Relaxed structures: CsAcS2

In CsAcS2, one S atom in 14 was replaced by P, Cl or As. All runs used one cell of 28 atoms, in which the atoms and the lattice relaxed.

CsAcS2 (R-3m), relaxed in r2SCAN:
{"group": "R-3m", "cell": {"a": 4.48, "c": 24.362}, "sites": [["Ac", "3b", 0, 0, 0.5], ["Cs", "3a", 0, 0, 0], ["S", "6c", 0, 0, 0.231]]}

CsAcS2 (R-3m), relaxed in r2SCAN+D3(BJ):
{"group": "R-3m", "cell": {"a": 4.457, "c": 24.216}, "sites": [["Ac", "3b", 0, 0, 0.5], ["Cs", "3a", 0, 0, 0], ["S", "6c", 0, 0, 0.2314]]}

P substituting for S in CsAcS2 (R-3m), 1 in 14, spin-polarized, relaxed in r2SCAN:
{"group": "R3", "cell": {"a": 11.905, "c": 24.307}, "sites": [["Ac", "3a", 0, 0, 0.5007], ["Ac", "9b", 0.0455, 0.2373, 0.1668], ["Ac", "9b", 0.1387, 0.7155, 0.5001], ["Cs", "3a", 0, 0, 0.9996], ["Cs", "9b", 0.0499, 0.2445, 0.6666], ["Cs", "9b", 0.1425, 0.7134, 0.0003], ["P", "3a", 0, 0, 0.7669], ["S", "3a", 0, 0, 0.2311], ["S", "9b", 0.0458, 0.2357, 0.4361], ["S", "9b", 0.0477, 0.2354, 0.8967], ["S", "9b", 0.1427, 0.7113, 0.7693], ["S", "9b", 0.1453, 0.7173, 0.2315]]}

P substituting for S in CsAcS2 (R-3m), 1 in 14, spin-polarized, relaxed in PBEsol:
{"group": "R3", "cell": {"a": 11.759, "c": 23.851}, "sites": [["Ac", "3a", 0, 0, 0.5006], ["Ac", "9b", 0.0456, 0.2373, 0.1667], ["Ac", "9b", 0.1391, 0.7154, 0.5001], ["Cs", "3a", 0, 0, 0.9996], ["Cs", "9b", 0.0495, 0.2435, 0.6667], ["Cs", "9b", 0.1424, 0.7134, 0.0003], ["P", "3a", 0, 0, 0.7667], ["S", "3a", 0, 0, 0.2314], ["S", "9b", 0.0459, 0.2359, 0.4357], ["S", "9b", 0.0475, 0.2354, 0.8971], ["S", "9b", 0.1427, 0.7115, 0.7689], ["S", "9b", 0.1452, 0.7173, 0.2318]]}

P substituting for S in CsAcS2 (R-3m), 1 in 14, spin-polarized, relaxed in r2SCAN+D3(BJ):
{"group": "R3", "cell": {"a": 11.844, "c": 24.162}, "sites": [["Ac", "3a", 0, 0, 0.4993], ["Ac", "9b", 0.0489, 0.8055, 0.1666], ["Ac", "9b", 0.1415, 0.4294, 0.4999], ["Cs", "3a", 0, 0, 0.0004], ["Cs", "9b", 0.0467, 0.8091, 0.6664], ["Cs", "9b", 0.1387, 0.4221, 0.0001], ["P", "3a", 0, 0, 0.2336], ["S", "3a", 0, 0, 0.7684], ["S", "9b", 0.0446, 0.8093, 0.8978], ["S", "9b", 0.0506, 0.8119, 0.4347], ["S", "9b", 0.1434, 0.4309, 0.2311], ["S", "9b", 0.1457, 0.4312, 0.7695]]}

P substituting for S in CsAcS2 (R-3m), 1 in 14, spin-polarized, relaxed in HSE06:
{"group": "R3", "cell": {"a": 11.89, "c": 24.231}, "sites": [["Ac", "3a", 0, 0, 0.4993], ["Ac", "9b", 0.0489, 0.8052, 0.1666], ["Ac", "9b", 0.1415, 0.4294, 0.4999], ["Cs", "3a", 0, 0, 0.0005], ["Cs", "9b", 0.0467, 0.8092, 0.6664], ["Cs", "9b", 0.139, 0.4226, 0], ["P", "3a", 0, 0, 0.233], ["S", "3a", 0, 0, 0.7691], ["S", "9b", 0.0446, 0.8093, 0.8971], ["S", "9b", 0.0507, 0.812, 0.4354], ["S", "9b", 0.1435, 0.4309, 0.2304], ["S", "9b", 0.1456, 0.4313, 0.7702]]}

Cl substituting for S in CsAcS2 (R-3m), 1 in 14, spin-polarized, relaxed in r2SCAN:
{"group": "R3", "cell": {"a": 11.838, "c": 24.298}, "sites": [["Ac", "3a", 0, 0, 0.4992], ["Ac", "9b", 0.0457, 0.2373, 0.1661], ["Ac", "9b", 0.135, 0.7162, 0.503], ["Cl", "3a", 0, 0, 0.7661], ["Cs", "3a", 0, 0, 0.0001], ["Cs", "9b", 0.0485, 0.242, 0.6655], ["Cs", "9b", 0.1452, 0.7151, 0.0002], ["S", "3a", 0, 0, 0.2305], ["S", "9b", 0.0468, 0.2352, 0.897], ["S", "9b", 0.0504, 0.2406, 0.4353], ["S", "9b", 0.1403, 0.714, 0.7686], ["S", "9b", 0.145, 0.7162, 0.2324]]}

Cl substituting for S in CsAcS2 (R-3m), 1 in 14, spin-polarized, relaxed in PBEsol:
{"group": "R3", "cell": {"a": 11.689, "c": 23.845}, "sites": [["Ac", "3a", 0, 0, 0.501], ["Ac", "9b", 0.0495, 0.802, 0.1638], ["Ac", "9b", 0.1419, 0.4293, 0.5005], ["Cl", "3a", 0, 0, 0.2339], ["Cs", "3a", 0, 0, 0.9999], ["Cs", "9b", 0.0483, 0.8118, 0.6665], ["Cs", "9b", 0.1395, 0.4244, 0.0013], ["S", "3a", 0, 0, 0.769], ["S", "9b", 0.0474, 0.8071, 0.8985], ["S", "9b", 0.0494, 0.8117, 0.4338], ["S", "9b", 0.143, 0.426, 0.2318], ["S", "9b", 0.1447, 0.4312, 0.7692]]}

Cl substituting for S in CsAcS2 (R-3m), 1 in 14, spin-polarized, relaxed in r2SCAN+D3(BJ):
{"group": "R3", "cell": {"a": 11.776, "c": 24.151}, "sites": [["Ac", "3a", 0, 0, 0.4991], ["Ac", "9b", 0.0458, 0.2373, 0.1661], ["Ac", "9b", 0.1352, 0.7161, 0.503], ["Cl", "3a", 0, 0, 0.7658], ["Cs", "3a", 0, 0, 0.0002], ["Cs", "9b", 0.0485, 0.2419, 0.6656], ["Cs", "9b", 0.1453, 0.7153, 0.0001], ["S", "3a", 0, 0, 0.231], ["S", "9b", 0.0468, 0.2353, 0.8975], ["S", "9b", 0.0505, 0.2407, 0.4349], ["S", "9b", 0.1403, 0.7141, 0.7681], ["S", "9b", 0.1451, 0.7162, 0.2328]]}

As substituting for S in CsAcS2 (R-3m), 1 in 14, spin-polarized, relaxed in r2SCAN:
{"group": "R3", "cell": {"a": 11.924, "c": 24.338}, "sites": [["Ac", "3a", 0, 0, 0.4988], ["Ac", "9b", 0.0494, 0.8038, 0.1663], ["Ac", "9b", 0.1413, 0.4298, 0.4998], ["As", "3a", 0, 0, 0.2361], ["Cs", "3a", 0, 0, 0.0005], ["Cs", "9b", 0.0457, 0.8085, 0.6661], ["Cs", "9b", 0.1353, 0.4179, 0.0007], ["S", "3a", 0, 0, 0.7687], ["S", "9b", 0.0436, 0.8093, 0.8971], ["S", "9b", 0.0515, 0.8124, 0.4349], ["S", "9b", 0.1437, 0.4319, 0.2301], ["S", "9b", 0.1468, 0.4319, 0.7704]]}

As substituting for S in CsAcS2 (R-3m), 1 in 14, spin-polarized, relaxed in PBEsol:
{"group": "R3", "cell": {"a": 11.77, "c": 23.907}, "sites": [["Ac", "3a", 0, 0, 0.5011], ["Ac", "9b", 0.0451, 0.2369, 0.1668], ["Ac", "9b", 0.1379, 0.7158, 0.5005], ["As", "3a", 0, 0, 0.7631], ["Cs", "3a", 0, 0, 0.9996], ["Cs", "9b", 0.05, 0.2481, 0.6659], ["Cs", "9b", 0.1417, 0.7123, 0.0007], ["S", "3a", 0, 0, 0.2316], ["S", "9b", 0.0454, 0.2352, 0.4362], ["S", "9b", 0.0477, 0.2351, 0.8968], ["S", "9b", 0.1427, 0.7109, 0.7692], ["S", "9b", 0.145, 0.7175, 0.232]]}

As substituting for S in CsAcS2 (R-3m), 1 in 14, spin-polarized, relaxed in r2SCAN+D3(BJ):
{"group": "R3", "cell": {"a": 11.862, "c": 24.191}, "sites": [["Ac", "3a", 0, 0, 0.4988], ["Ac", "9b", 0.0495, 0.804, 0.1663], ["Ac", "9b", 0.1413, 0.4298, 0.4998], ["As", "3a", 0, 0, 0.2367], ["Cs", "3a", 0, 0, 0.0004], ["Cs", "9b", 0.0458, 0.8086, 0.6661], ["Cs", "9b", 0.1352, 0.4175, 0.0007], ["S", "3a", 0, 0, 0.7682], ["S", "9b", 0.0436, 0.8093, 0.8975], ["S", "9b", 0.0515, 0.8124, 0.4344], ["S", "9b", 0.1436, 0.4319, 0.2306], ["S", "9b", 0.1469, 0.4319, 0.77]]}

As substituting for S in CsAcS2 (R-3m), 1 in 14, spin-polarized, relaxed in HSE06:
{"group": "R3", "cell": {"a": 11.911, "c": 24.266}, "sites": [["Ac", "3a", 0, 0, 0.4989], ["Ac", "9b", 0.0494, 0.8034, 0.1662], ["Ac", "9b", 0.1411, 0.4298, 0.4998], ["As", "3a", 0, 0, 0.2361], ["Cs", "3a", 0, 0, 0.0006], ["Cs", "9b", 0.0456, 0.8085, 0.666], ["Cs", "9b", 0.1357, 0.4184, 0.0006], ["S", "3a", 0, 0, 0.7689], ["S", "9b", 0.0436, 0.8092, 0.8968], ["S", "9b", 0.0517, 0.8126, 0.4351], ["S", "9b", 0.1437, 0.4319, 0.2299], ["S", "9b", 0.1467, 0.432, 0.7707]]}
